Relaxed structures: CuAgCdSiS2Te2

In CuAgCdSiS2Te2, every Si atom was replaced by Ge or Sn. Each began in the structure of CuAgCdSiS2Te2, and the atoms and the lattice relaxed within its symmetry.

CuAgCdSiS2Te2 (C2), relaxed in r2SCAN (our DFT code):
{"group": "C2", "cell": {"a": 8.299, "b": 11.277, "c": 5.845, "beta": 133.32}, "sites": [["Ag", "2b", 0, 0.0017, 0.5], ["Cd", "2a", 0, 0.2109, 0], ["Cu", "2b", 0, 0.4979, 0.5], ["S", "4c", 0.1949, 0.5998, 0.963], ["Si", "2a", 0, 0.7099, 0], ["Te", "4c", 0.241, 0.8504, 0.4569]]}

CuAgCdSiS2Te2 (C2), relaxed in LDA+U (VASP):
{"group": "C2", "cell": {"a": 8.099, "b": 11.157, "c": 5.72, "beta": 133.33}, "sites": [["Ag", "2b", 0, 0.0008, 0.5], ["Cd", "2a", 0, 0.2099, 0], ["Cu", "2b", 0, 0.4997, 0.5], ["S", "4c", 0.2009, 0.5974, 0.9685], ["Si", "2a", 0, 0.7109, 0], ["Te", "4c", 0.2437, 0.8524, 0.4618]]}

CuAgCdSiS2Te2 (C2), relaxed in HISS (our DFT code):
{"group": "C2", "cell": {"a": 8.223, "b": 11.418, "c": 5.841, "beta": 133.36}, "sites": [["Ag", "2b", 0, 0.9975, 0.5], ["Cd", "2a", 0, 0.2144, 0], ["Cu", "2b", 0, 0.4992, 0.5], ["S", "4c", 0.1978, 0.6024, 0.9688], ["Si", "2a", 0, 0.71, 0], ["Te", "4c", 0.2397, 0.8474, 0.4537]]}

CuAgCdSiS2Te2 (C2), relaxed in rev-vdW-DF2 (CP2K):
{"group": "C2", "cell": {"a": 8.396, "b": 11.342, "c": 5.882, "beta": 133.28}, "sites": [["Ag", "2b", 0, 0.0042, 0.5], ["Cd", "2a", 0, 0.2093, 0], ["Cu", "2b", 0, 0.4975, 0.5], ["S", "4c", 0.1945, 0.5988, 0.9636], ["Si", "2a", 0, 0.7101, 0], ["Te", "4c", 0.2408, 0.8511, 0.4593]]}

CuAgCdGeS2Te2 (C2), relaxed in PBEsol (our DFT code):
{"group": "C2", "cell": {"a": 8.261, "b": 11.383, "c": 5.834, "beta": 133.6}, "sites": [["Ag", "2b", 0, 0.0006, 0.5], ["Cd", "2a", 0, 0.2057, 0], ["Cu", "2b", 0, 0.4993, 0.5], ["Ge", "2a", 0, 0.7152, 0], ["S", "4c", 0.2069, 0.5945, 0.9662], ["Te", "4c", 0.2481, 0.3556, 0.5212]]}

CuAgCdGeS2Te2 (C2), relaxed in HISS (our DFT code):
{"group": "C2", "cell": {"a": 8.262, "b": 11.569, "c": 5.876, "beta": 133.4}, "sites": [["Ag", "2b", 0, 0.9974, 0.5], ["Cd", "2a", 0, 0.21, 0], ["Cu", "2b", 0, 0.4999, 0.5], ["Ge", "2a", 0, 0.7142, 0], ["S", "4c", 0.2045, 0.5995, 0.9691], ["Te", "4c", 0.2476, 0.8501, 0.4694]]}

CuAgCdGeS2Te2 (C2), relaxed in HSE06 (VASP):
{"group": "C2", "cell": {"a": 8.312, "b": 11.59, "c": 5.905, "beta": 133.44}, "sites": [["Ag", "2b", 0, 0.997, 0.5], ["Cd", "2a", 0, 0.2104, 0], ["Cu", "2b", 0, 0.5002, 0.5], ["Ge", "2a", 0, 0.7139, 0], ["S", "4c", 0.2048, 0.5982, 0.9692], ["Te", "4c", 0.248, 0.8514, 0.4695]]}

CuAgCdSnS2Te2 (C2), relaxed in PBEsol (our DFT code):
{"group": "C2", "cell": {"a": 8.393, "b": 11.738, "c": 5.941, "beta": 134.01}, "sites": [["Ag", "2b", 0, 0.9968, 0.5], ["Cd", "2a", 0, 0.2049, 0], ["Cu", "2b", 0, 0.4993, 0.5], ["S", "4c", 0.2214, 0.5903, 0.9664], ["Sn", "2a", 0, 0.7172, 0], ["Te", "4c", 0.2331, 0.361, 0.4936]]}

CuAgCdSnS2Te2 (C2), relaxed in LDA+U (VASP):
{"group": "C2", "cell": {"a": 8.292, "b": 11.653, "c": 5.879, "beta": 133.95}, "sites": [["Ag", "2b", 0, 0.9964, 0.5], ["Cd", "2a", 0, 0.205, 0], ["Cu", "2b", 0, 0.5001, 0.5], ["S", "4c", 0.2232, 0.5898, 0.9696], ["Sn", "2a", 0, 0.7177, 0], ["Te", "4c", 0.2323, 0.3611, 0.4925]]}

CuAgCdSnS2Te2 (C2), relaxed in HISS (our DFT code):
{"group": "C2", "cell": {"a": 8.396, "b": 11.892, "c": 5.981, "beta": 133.61}, "sites": [["Ag", "2b", 0, 0.995, 0.5], ["Cd", "2a", 0, 0.2073, 0], ["Cu", "2b", 0, 0.4998, 0.5], ["S", "4c", 0.218, 0.5956, 0.9687], ["Sn", "2a", 0, 0.7172, 0], ["Te", "4c", 0.2377, 0.3551, 0.5025]]}

CuAgCdSnS2Te2 (C2), relaxed in HSE06 (VASP):
{"group": "C2", "cell": {"a": 8.446, "b": 11.919, "c": 6.009, "beta": 133.68}, "sites": [["Ag", "2b", 0, 0.9941, 0.5], ["Cd", "2a", 0, 0.2076, 0], ["Cu", "2b", 0, 0.5004, 0.5], ["S", "4c", 0.2186, 0.5943, 0.969], ["Sn", "2a", 0, 0.717, 0], ["Te", "4c", 0.2369, 0.3566, 0.5021]]}

CuAgCdSnS2Te2 (C2), relaxed in rev-vdW-DF2 (CP2K):
{"group": "C2", "cell": {"a": 8.573, "b": 11.962, "c": 6.058, "beta": 133.87}, "sites": [["Ag", "2b", 0, 0.9997, 0.5], ["Cd", "2a", 0, 0.2043, 0], ["Cu", "2b", 0, 0.4979, 0.5], ["S", "4c", 0.22, 0.5902, 0.9634], ["Sn", "2a", 0, 0.718, 0], ["Te", "4c", 0.2337, 0.3603, 0.4924]]}

CuAgCdGeS2Te2 (C2), held on the lattice of CuAgCdSiS2Te2, relaxed in r2SCAN (our DFT code):
{"group": "C2", "cell": {"a": 8.299, "b": 11.278, "c": 5.845, "beta": 133.31}, "sites": [["Ag", "2b", 0, 0.0041, 0.5], ["Cd", "2a", 0, 0.2046, 0], ["Cu", "2b", 0, 0.4974, 0.5], ["Ge", "2a", 0, 0.7152, 0], ["S", "4c", 0.2021, 0.5957, 0.9624], ["Te", "4c", 0.2496, 0.854, 0.4762]]}

CuAgCdGeS2Te2 (C2), held on the lattice of CuAgCdSiS2Te2, relaxed in PBEsol (our DFT code):
{"group": "C2", "cell": {"a": 8.209, "b": 11.194, "c": 5.785, "beta": 133.42}, "sites": [["Ag", "2b", 0, 0.0034, 0.5], ["Cd", "2a", 0, 0.2034, 0], ["Cu", "2b", 0, 0.4985, 0.5], ["Ge", "2a", 0, 0.7161, 0], ["S", "4c", 0.2061, 0.5939, 0.9655], ["Te", "4c", 0.2479, 0.3558, 0.5186]]}

CuAgCdGeS2Te2 (C2), held on the lattice of CuAgCdSiS2Te2, relaxed in HISS (our DFT code):
{"group": "C2", "cell": {"a": 8.223, "b": 11.417, "c": 5.84, "beta": 133.35}, "sites": [["Ag", "2b", 0, 0.999, 0.5], ["Cd", "2a", 0, 0.2084, 0], ["Cu", "2b", 0, 0.4995, 0.5], ["Ge", "2a", 0, 0.7148, 0], ["S", "4c", 0.2044, 0.5988, 0.9686], ["Te", "4c", 0.2482, 0.8508, 0.4713]]}

CuAgCdGeS2Te2 (C2), held on the lattice of CuAgCdSiS2Te2, relaxed in HSE06 (VASP):
{"group": "C2", "cell": {"a": 8.276, "b": 11.422, "c": 5.869, "beta": 133.4}, "sites": [["Ag", "2b", 0, 0.9987, 0.5], ["Cd", "2a", 0, 0.2086, 0], ["Cu", "2b", 0, 0.4998, 0.5], ["Ge", "2a", 0, 0.7145, 0], ["S", "4c", 0.2046, 0.5976, 0.9687], ["Te", "4c", 0.2485, 0.8521, 0.4715]]}
